Relaxed structures: BaTa2S6

Biaxial strain was applied to BaTa2S6 in the (100) plane. Positive strain is tensile. Indices refer to the conventional cell of the ordered crystal (C2/m). The atoms and the rest of the lattice relaxed, so that the only stress is the imposed one.

BaTa2S6 (C2/m), unstable to distortion according to a learned potential, relaxed in PBEsol (GPAW):
{"group": "C2/m", "cell": {"a": 11.609, "b": 4.692, "c": 9.309, "beta": 111.22}, "sites": [["Ba", "2a", 0, 0, 0], ["S", "4i", 0.004, 0, 0.3322], ["S", "4i", 0.1871, 0.5, 0.1394], ["S", "4i", 0.1887, 0.5, 0.5479], ["Ta", "4i", 0.1736, 0, 0.6155]]}

BaTa2S6 (C2/m), unstable to distortion according to a learned potential, relaxed in r2SCAN (VASP):
{"group": "C2/m", "cell": {"a": 11.78, "b": 4.731, "c": 9.399, "beta": 111.6}, "sites": [["Ba", "2a", 0, 0, 0], ["S", "4i", 0.0006, 0, 0.6692], ["S", "4i", 0.1869, 0.5, 0.1421], ["S", "4i", 0.1901, 0.5, 0.5494], ["Ta", "4i", 0.1742, 0, 0.6152]]}

BaTa2S6 (C2/m), -1% biaxial strain in the (100) plane, relaxed in HSE06 (VASP):
{"group": "C2/m", "cell": {"a": 11.896, "b": 4.668, "c": 9.306, "beta": 112.15}, "sites": [["Ba", "2a", 0, 0, 0], ["S", "4i", 0.0015, 0, 0.669], ["S", "4i", 0.1889, 0.5, 0.1376], ["S", "4i", 0.1932, 0.5, 0.5477], ["Ta", "4i", 0.1737, 0, 0.617]]}

BaTa2S6 (C2/m), -1% biaxial strain in the (100) plane, relaxed in PBEsol (GPAW):
{"group": "C2/m", "cell": {"a": 11.642, "b": 4.645, "c": 9.213, "beta": 110.71}, "sites": [["Ba", "2a", 0, 0, 0], ["S", "4i", 0.0058, 0, 0.3325], ["S", "4i", 0.1889, 0.5, 0.5467], ["S", "4i", 0.1904, 0.5, 0.1345], ["Ta", "4i", 0.1731, 0, 0.6187]]}

BaTa2S6 (C2/m), -1% biaxial strain in the (100) plane, relaxed in r2SCAN (VASP):
{"group": "C2/m", "cell": {"a": 11.825, "b": 4.684, "c": 9.302, "beta": 111.16}, "sites": [["Ba", "2a", 0, 0, 0], ["S", "4i", 0.0008, 0, 0.3306], ["S", "4i", 0.1898, 0.5, 0.1379], ["S", "4i", 0.1902, 0.5, 0.5484], ["Ta", "4i", 0.1737, 0, 0.6179]]}

BaTa2S6 (C2/m), +1% biaxial strain in the (100) plane, relaxed in HSE06 (VASP):
{"group": "C2/m", "cell": {"a": 11.793, "b": 4.762, "c": 9.497, "beta": 112.84}, "sites": [["Ba", "2a", 0, 0, 0], ["S", "4i", 0.0039, 0, 0.6684], ["S", "4i", 0.1833, 0.5, 0.1459], ["S", "4i", 0.1927, 0.5, 0.5496], ["Ta", "4i", 0.1749, 0, 0.6119]]}

BaTa2S6 (C2/m), +1% biaxial strain in the (100) plane, relaxed in PBEsol (GPAW):
{"group": "C2/m", "cell": {"a": 11.579, "b": 4.739, "c": 9.402, "beta": 111.77}, "sites": [["Ba", "2a", 0, 0, 0], ["S", "4i", 0.002, 0, 0.3318], ["S", "4i", 0.1833, 0.5, 0.1444], ["S", "4i", 0.1884, 0.5, 0.549], ["Ta", "4i", 0.174, 0, 0.6121]]}

BaTa2S6 (C2/m), +1% biaxial strain in the (100) plane, relaxed in r2SCAN (VASP):
{"group": "C2/m", "cell": {"a": 11.739, "b": 4.778, "c": 9.493, "beta": 112.06}, "sites": [["Ba", "2a", 0, 0, 0], ["S", "4i", 0.002, 0, 0.6691], ["S", "4i", 0.1837, 0.5, 0.1464], ["S", "4i", 0.1899, 0.5, 0.5502], ["Ta", "4i", 0.1747, 0, 0.6124]]}

BaTa2S6 (C2/m), +2% biaxial strain in the (100) plane, relaxed in HSE06 (VASP):
{"group": "C2/m", "cell": {"a": 11.745, "b": 4.809, "c": 9.592, "beta": 113.24}, "sites": [["Ba", "2a", 0, 0, 0], ["S", "4i", 0.0052, 0, 0.6681], ["S", "4i", 0.18, 0.5, 0.15], ["S", "4i", 0.1924, 0.5, 0.5504], ["Ta", "4i", 0.1755, 0, 0.6095]]}

BaTa2S6 (C2/m), +2% biaxial strain in the (100) plane, relaxed in PBEsol (GPAW):
{"group": "C2/m", "cell": {"a": 11.545, "b": 4.786, "c": 9.495, "beta": 112.33}, "sites": [["Ba", "2a", 0, 0, 0], ["S", "4i", 0.0002, 0, 0.6686], ["S", "4i", 0.179, 0.5, 0.1495], ["S", "4i", 0.1879, 0.5, 0.5499], ["Ta", "4i", 0.1745, 0, 0.6087]]}

BaTa2S6 (C2/m), +2% biaxial strain in the (100) plane, relaxed in r2SCAN (VASP):
{"group": "C2/m", "cell": {"a": 11.704, "b": 4.826, "c": 9.587, "beta": 112.6}, "sites": [["Ba", "2a", 0, 0, 0], ["S", "4i", 0.0038, 0, 0.669], ["S", "4i", 0.18, 0.5, 0.1505], ["S", "4i", 0.1898, 0.5, 0.5509], ["Ta", "4i", 0.1753, 0, 0.6097]]}

BaTa2S6 (C2/m), +2% biaxial strain in the (100) plane, other dimensions held, relaxed in HSE06 (VASP):
{"group": "C2/m", "cell": {"a": 11.878, "b": 4.809, "c": 9.591, "beta": 112.85}, "sites": [["Ba", "2a", 0, 0, 0], ["S", "4i", 0.0058, 0, 0.6677], ["S", "4i", 0.1816, 0.5, 0.1518], ["S", "4i", 0.1935, 0.5, 0.5503], ["Ta", "4i", 0.175, 0, 0.6094]]}

BaTa2S6 (C2/m), +2% biaxial strain in the (100) plane, other dimensions held, relaxed in PBEsol (GPAW):
{"group": "C2/m", "cell": {"a": 11.64, "b": 4.786, "c": 9.495, "beta": 111.6}, "sites": [["Ba", "2a", 0, 0, 0], ["S", "4i", 0.0004, 0, 0.3323], ["S", "4i", 0.1811, 0.5, 0.1517], ["S", "4i", 0.1888, 0.5, 0.55], ["Ta", "4i", 0.1739, 0, 0.609]]}

BaTa2S6 (C2/m), +2% biaxial strain in the (100) plane, other dimensions held, relaxed in r2SCAN (VASP):
{"group": "C2/m", "cell": {"a": 11.81, "b": 4.826, "c": 9.587, "beta": 111.97}, "sites": [["Ba", "2a", 0, 0, 0], ["S", "4i", 0.0037, 0, 0.6684], ["S", "4i", 0.182, 0.5, 0.1523], ["S", "4i", 0.1906, 0.5, 0.5509], ["Ta", "4i", 0.1749, 0, 0.61]]}
